Relaxed structures: Cs3RbCu2P2

In Cs3RbCu2P2, one P atom in 8 (10-fold site) was replaced by Si or As. All runs used one cell of 32 atoms, in which the atoms and the lattice relaxed.

Cs3RbCu2P2 (Pm), relaxed in HSE06:
{"group": "Pm", "cell": {"a": 6.383, "b": 6.309, "c": 6.945, "beta": 110.68}, "sites": [["Cs", "1a", 0.3274, 0, 0.6849], ["Cs", "1a", 0.9821, 0, 0.012], ["Cs", "1b", 0.0598, 0.5, 0.3535], ["Cu", "2c", 0.5231, 0.2487, 0.1874], ["P", "1a", 0.7202, 0, 0.4097], ["P", "1b", 0.3373, 0.5, 0.9614], ["Rb", "1b", 0.7218, 0.5, 0.6786]]}

Cs3RbCu2P2 (Pm), relaxed in PBEsol:
{"group": "Pm", "cell": {"a": 6.277, "b": 6.085, "c": 6.841, "beta": 110.66}, "sites": [["Cs", "1a", 0.3304, 0, 0.6853], ["Cs", "1a", 0.9827, 0, 0.011], ["Cs", "1b", 0.0583, 0.5, 0.3536], ["Cu", "2c", 0.522, 0.2459, 0.1872], ["P", "1a", 0.7276, 0, 0.4144], ["P", "1b", 0.3339, 0.5, 0.9591], ["Rb", "1b", 0.718, 0.5, 0.6771]]}

Cs3RbCu2P2 (Pm), relaxed in r2SCAN+D4:
{"group": "Pm", "cell": {"a": 6.291, "b": 6.198, "c": 6.981, "beta": 111.13}, "sites": [["Cs", "1a", 0.3259, 0, 0.6878], ["Cs", "1a", 0.9774, 0, 0.0129], ["Cs", "1b", 0.0644, 0.5, 0.3524], ["Cu", "2c", 0.5222, 0.248, 0.1876], ["P", "1a", 0.7157, 0, 0.4122], ["P", "1b", 0.3429, 0.5, 0.96], ["Rb", "1b", 0.7242, 0.5, 0.6745]]}

Cs3RbCu2P2 (Pm), relaxed in HISS:
{"group": "Pm", "cell": {"a": 6.347, "b": 6.267, "c": 6.917, "beta": 110.65}, "sites": [["Cs", "1a", 0.3273, 0, 0.6849], ["Cs", "1a", 0.9825, 0, 0.0114], ["Cs", "1b", 0.0602, 0.5, 0.3549], ["Cu", "2c", 0.5229, 0.249, 0.1872], ["P", "1a", 0.7207, 0, 0.4099], ["P", "1b", 0.3355, 0.5, 0.9605], ["Rb", "1b", 0.7227, 0.5, 0.679]]}

Si substituting for P (10-fold site) in Cs3RbCu2P2 (Pm), 1 in 8, spin-polarized, relaxed in HSE06:
32
Lattice="-4.0383 -6.387 -6.442 4.0383 -6.387 6.442 -8.6555 0 6.7717" pbc="T T T"
Si -3.45 -6.387 -2.475
Cu -2.861 -8.13 -1.058
Cu -2.861 -4.644 -1.058
Cs -6.174 -6.387 0.039
Cs -12.571 -6.387 0.245
P -2.24 -9.717 0.391
P -2.24 -3.057 0.391
Rb 0.998 -9.537 2.054
Cs -2.785 -6.387 2.075
Rb 0.998 -3.237 2.054
Rb -5.355 -9.591 2.242
Cs -9.119 -6.387 2.238
Rb -5.355 -3.183 2.242
P 0.42 -6.387 3.825
P -5.899 -6.387 3.99
Cs -1.899 -9.529 4.27
Cs -1.899 -3.246 4.27
Cs -8.256 -9.612 4.456
Cs -8.256 -3.162 4.456
Cu 1.136 -7.928 5.3
Cu 1.136 -4.846 5.3
Cu -5.202 -11.179 5.447
Cu -5.201 -7.971 5.428
Cu -5.201 -4.803 5.428
Cu -5.202 -1.595 5.447
Cs -2.147 -6.387 6.505
Cs -8.508 -6.387 6.608
P -4.566 -9.569 6.886
P -4.566 -3.206 6.886
Cs 1.232 -6.387 8.624
Cs -5.104 -6.387 8.708
P -1.897 -6.387 10.482

Si substituting for P (10-fold site) in Cs3RbCu2P2 (Pm), 1 in 8, spin-polarized, relaxed in PBEsol:
32
Lattice="-3.98 -6.1633 -6.3273 3.98 -6.1633 6.3273 -8.5214 0 6.6453" pbc="T T T"
Cs -6.749 -6.163 -4.142
Si -3.414 -6.163 -2.42
Cu -2.829 -7.884 -1.044
Cu -2.829 -4.443 -1.044
Cs -6.109 -6.163 0.037
Cs -12.38 -6.163 0.258
P -2.158 -9.404 0.405
P -2.158 -2.923 0.405
Rb 1.013 -9.209 2.03
Cs -2.775 -6.163 2.007
Rb 1.013 -3.117 2.03
Rb -5.238 -9.252 2.201
Cs -9.008 -6.163 2.19
Rb -5.238 -3.074 2.201
P 0.361 -6.163 3.73
P -5.849 -6.163 3.875
Cs -1.854 -9.179 4.188
Cs -1.854 -3.148 4.188
Cs -8.108 -9.276 4.357
Cs -8.108 -3.05 4.357
Cu 1.13 -7.626 5.208
Cu 1.13 -4.701 5.208
Cu -5.117 -10.803 5.339
Cu -5.115 -7.67 5.323
Cu -5.115 -4.656 5.323
Cu -5.117 -1.524 5.339
Cs -2.124 -6.163 6.419
Cs -8.411 -6.163 6.476
P -4.476 -9.23 6.769
P -4.476 -3.096 6.769
Cs -5.064 -6.163 8.542
P -1.913 -6.163 10.257

Si substituting for P (10-fold site) in Cs3RbCu2P2 (Pm), 1 in 8, spin-polarized, relaxed in r2SCAN:
32
Lattice="-3.9343 -6.3211 -6.441 3.9343 -6.3211 6.441 -8.6161 0 6.8857" pbc="T T T"
Cs -6.694 -6.321 -4.217
Si -3.329 -6.321 -2.456
Cu -2.814 -8.057 -1.056
Cu -2.814 -4.585 -1.056
Cs -6.081 -6.321 0.067
P -2.279 -9.623 0.415
Cs -12.398 -6.321 0.353
P -2.279 -3.02 0.415
Rb 0.937 -9.438 2.095
Cs -2.745 -6.321 2.057
Rb 0.937 -3.204 2.095
Rb -5.342 -9.487 2.346
Cs -9.009 -6.321 2.298
Rb -5.342 -3.156 2.346
P 0.428 -6.321 3.827
P -5.806 -6.321 4.046
Cs -1.948 -9.418 4.329
Cs -1.948 -3.224 4.329
Cs -8.232 -9.514 4.564
Cs -8.232 -3.128 4.564
Cu 1.08 -7.835 5.317
Cu 1.08 -4.807 5.317
Cu -5.188 -11.061 5.523
Cu -5.183 -7.88 5.502
Cu -5.183 -4.762 5.502
Cu -5.188 -1.581 5.523
Cs -2.139 -6.321 6.565
Cs -8.431 -6.321 6.699
P -4.631 -9.464 6.969
P -4.631 -3.179 6.969
Cs -5.101 -6.321 8.77
P -1.926 -6.321 10.553

Si substituting for P (10-fold site) in Cs3RbCu2P2 (Pm), 1 in 8, spin-polarized, relaxed in r2SCAN+D4:
32
Lattice="-3.9422 -6.2714 -6.4176 3.9422 -6.2714 6.4176 -8.5848 0 6.8309" pbc="T T T"
Cs -6.702 -6.271 -4.196
Si -3.35 -6.271 -2.458
Cu -2.813 -7.997 -1.059
Cu -2.813 -4.545 -1.059
Cs -6.076 -6.271 0.067
Cs -12.379 -6.271 0.332
P -2.248 -9.546 0.416
P -2.248 -2.997 0.416
Rb 0.953 -9.364 2.074
Cs -2.752 -6.271 2.052
Rb 0.953 -3.179 2.074
Rb -5.315 -9.413 2.305
Cs -9.003 -6.271 2.279
Rb -5.315 -3.129 2.305
P 0.414 -6.271 3.807
P -5.812 -6.271 4.006
Cs -1.928 -9.344 4.292
Cs -1.928 -3.199 4.292
Cs -8.199 -9.436 4.509
Cs -8.199 -3.107 4.509
Cu 1.092 -7.776 5.295
Cu 1.092 -4.767 5.295
Cu -5.165 -10.977 5.48
Cu -5.16 -7.817 5.462
Cu -5.16 -4.726 5.462
Cu -5.165 -1.566 5.48
Cs -2.127 -6.271 6.54
Cs -8.413 -6.271 6.659
P -4.585 -9.391 6.929
P -4.585 -3.152 6.929
Cs -5.087 -6.271 8.726
P -1.921 -6.271 10.485

Si substituting for P (10-fold site) in Cs3RbCu2P2 (Pm), 1 in 8, spin-polarized, relaxed in HISS:
32
Lattice="-4.0319 -6.3399 -6.4149 4.0319 -6.3399 6.4149 -8.6132 0 6.7253" pbc="T T T"
Si -3.461 -6.34 -2.478
Cu -2.849 -8.071 -1.059
Cu -2.849 -4.609 -1.059
Cs -6.163 -6.34 0.04
Cs -12.537 -6.34 0.23
P -2.213 -9.64 0.39
P -2.213 -3.04 0.39
Rb 1.002 -9.461 2.036
Rb 1.002 -3.219 2.036
Cs -2.781 -6.34 2.064
Rb -5.328 -9.521 2.221
Cs -9.09 -6.34 2.219
Rb -5.328 -3.158 2.221
P 0.415 -6.34 3.811
P -5.887 -6.34 3.964
Cs -1.876 -9.456 4.231
Cs -1.876 -3.224 4.231
Cs -8.208 -9.538 4.409
Cs -8.208 -3.141 4.409
Cu 1.14 -7.875 5.277
Cu 1.14 -4.805 5.277
Cu -5.174 -11.097 5.414
Cu -5.174 -7.912 5.397
Cu -5.174 -4.767 5.397
Cu -5.174 -1.583 5.414
Cs -2.142 -6.34 6.478
Cs -8.482 -6.34 6.576
P -4.521 -9.498 6.849
P -4.521 -3.182 6.849
Cs 1.229 -6.34 8.582
Cs -5.076 -6.34 8.662
P -1.886 -6.34 10.427

As substituting for P (10-fold site) in Cs3RbCu2P2 (Pm), 1 in 8, relaxed in HSE06:
32
Lattice="-4.0667 -6.3365 -6.4207 4.0667 -6.3365 6.4207 -8.7029 0 6.74" pbc="T T T"
As -3.607 -6.337 -2.565
Cu -2.883 -8.02 -1.09
Cu -2.883 -4.653 -1.09
Cs -6.248 -6.337 0.063
Cs -12.637 -6.337 0.256
P -2.231 -9.582 0.358
P -2.231 -3.091 0.358
Rb 1.032 -9.483 2.065
Cs -2.812 -6.337 2.097
Rb 1.032 -3.19 2.065
Rb -5.368 -9.508 2.229
Rb -5.368 -3.165 2.229
Cs -9.171 -6.337 2.254
P 0.422 -6.337 3.827
P -5.943 -6.337 3.985
Cs -1.894 -9.491 4.253
Cs -1.894 -3.182 4.253
Cs -8.274 -9.528 4.428
Cs -8.274 -3.145 4.428
Cu 1.158 -7.889 5.277
Cu 1.158 -4.784 5.277
Cu -5.231 -11.095 5.424
Cu -5.223 -7.912 5.417
Cu -5.223 -4.761 5.417
Cu -5.231 -1.578 5.424
Cs -2.177 -6.337 6.479
Cs -8.566 -6.337 6.604
P -4.572 -9.501 6.872
P -4.572 -3.172 6.872
Cs 1.216 -6.337 8.569
Cs -5.137 -6.337 8.685
P -1.917 -6.337 10.43

As substituting for P (10-fold site) in Cs3RbCu2P2 (Pm), 1 in 8, relaxed in PBEsol:
32
Lattice="-4.0118 -6.1168 -6.3155 4.0118 -6.1168 6.3155 -8.5618 0 6.6147" pbc="T T T"
As -3.584 -6.117 -2.539
Cu -2.835 -7.76 -1.08
Cu -2.835 -4.473 -1.08
Cs -6.166 -6.117 0.057
Cs -12.457 -6.117 0.246
P -2.163 -9.263 0.373
P -2.163 -2.971 0.373
Rb 1.046 -9.153 2.033
Cs -2.795 -6.117 2.048
Rb 1.046 -3.08 2.033
Rb -5.255 -9.178 2.19
Cs -9.053 -6.117 2.196
Rb -5.255 -3.055 2.19
P 0.372 -6.117 3.739
P -5.897 -6.117 3.876
Cs -1.842 -9.152 4.176
Cs -1.842 -3.082 4.176
Cs -8.127 -9.194 4.335
Cs -8.127 -3.04 4.335
Cu 1.151 -7.602 5.19
Cu 1.151 -4.632 5.19
Cu -5.139 -10.722 5.325
Cu -5.133 -7.614 5.317
Cu -5.133 -4.62 5.317
Cu -5.139 -1.512 5.325
Cs -2.148 -6.117 6.388
Cs -8.452 -6.117 6.485
P -4.47 -9.165 6.759
P -4.47 -3.068 6.759
Cs 1.189 -6.117 8.442
Cs -5.077 -6.117 8.533
P -1.919 -6.117 10.227

As substituting for P (10-fold site) in Cs3RbCu2P2 (Pm), 1 in 8, relaxed in r2SCAN:
32
Lattice="-3.9778 -6.2677 -6.423 3.9778 -6.2677 6.423 -8.658 0 6.8345" pbc="T T T"
As -3.502 -6.268 -2.554
Cu -2.841 -7.947 -1.079
Cu -2.841 -4.589 -1.079
Cs -6.152 -6.268 0.088
Cs -12.48 -6.268 0.342
P -2.25 -9.487 0.38
P -2.25 -3.049 0.38
Rb 0.984 -9.38 2.101
Cs -2.78 -6.268 2.092
Rb 0.984 -3.156 2.101
Rb -5.35 -9.403 2.312
Cs -9.068 -6.268 2.301
Rb -5.35 -3.132 2.312
P 0.421 -6.268 3.834
P -5.868 -6.268 4.035
Cs -1.928 -9.379 4.301
Cs -1.928 -3.157 4.301
Cs -8.241 -9.426 4.52
Cs -8.241 -3.109 4.52
Cu 1.112 -7.796 5.294
Cu 1.112 -4.739 5.294
Cu -5.209 -10.978 5.486
Cu -5.201 -7.82 5.477
Cu -5.201 -4.715 5.477
Cu -5.209 -1.557 5.486
Cs -2.172 -6.268 6.527
Cs -8.502 -6.268 6.678
P -4.615 -9.397 6.936
P -4.615 -3.139 6.936
Cs 1.162 -6.268 8.593
Cs -5.135 -6.268 8.734
P -1.939 -6.268 10.489

As substituting for P (10-fold site) in Cs3RbCu2P2 (Pm), 1 in 8, relaxed in r2SCAN+D4:
32
Lattice="-3.9791 -6.2247 -6.3974 3.9791 -6.2247 6.3974 -8.6288 0 6.7874" pbc="T T T"
As -3.514 -6.225 -2.558
Cu -2.836 -7.892 -1.081
Cu -2.836 -4.557 -1.081
Cs -6.143 -6.225 0.084
Cs -12.458 -6.225 0.324
P -2.227 -9.419 0.382
P -2.227 -3.03 0.382
Rb 0.994 -9.315 2.079
Cs -2.785 -6.225 2.087
Rb 0.994 -3.134 2.079
Rb -5.325 -9.34 2.283
Cs -9.059 -6.225 2.274
Rb -5.325 -3.109 2.283
P 0.407 -6.225 3.812
P -5.874 -6.225 3.993
Cs -1.912 -9.311 4.269
Cs -1.912 -3.138 4.269
Cs -8.214 -9.353 4.474
Cs -8.214 -3.097 4.474
Cu 1.118 -7.744 5.27
Cu 1.118 -4.706 5.27
Cu -5.181 -7.758 5.441
Cu -5.181 -4.691 5.441
Cu -5.188 -10.896 5.452
Cu -5.188 -1.553 5.452
Cs -2.161 -6.225 6.507
Cs -8.477 -6.225 6.649
P -4.575 -9.324 6.902
P -4.575 -3.126 6.902
Cs 1.166 -6.225 8.564
Cs -5.119 -6.225 8.704
P -1.93 -6.225 10.434

As substituting for P (10-fold site) in Cs3RbCu2P2 (Pm), 1 in 8, relaxed in HISS:
32
Lattice="-4.0555 -6.2955 -6.3923 4.0555 -6.2955 6.3923 -8.6595 0 6.6979" pbc="T T T"
As -3.602 -6.295 -2.561
Cu -2.87 -7.964 -1.089
Cu -2.87 -4.626 -1.089
Cs -6.23 -6.295 0.06
Cs -12.595 -6.295 0.244
P -2.207 -9.517 0.355
P -2.207 -3.074 0.355
Rb 1.03 -9.422 2.047
Rb 1.03 -3.169 2.047
Cs -2.804 -6.295 2.086
Rb -5.342 -9.447 2.213
Cs -9.134 -6.295 2.227
Rb -5.342 -3.144 2.213
P 0.413 -6.295 3.809
P -5.929 -6.295 3.955
Cs -1.873 -9.425 4.22
Cs -1.873 -3.166 4.22
Cs -8.231 -9.459 4.386
Cs -8.231 -3.132 4.386
Cu 1.158 -7.84 5.253
Cu 1.158 -4.751 5.253
Cu -5.204 -11.018 5.397
Cu -5.197 -7.856 5.386
Cu -5.197 -4.735 5.386
Cu -5.204 -1.573 5.397
Cs -2.17 -6.295 6.459
Cs -8.531 -6.295 6.577
P -4.53 -9.433 6.836
P -4.53 -3.158 6.836
Cs 1.218 -6.295 8.53
Cs -5.109 -6.295 8.646
P -1.903 -6.295 10.382
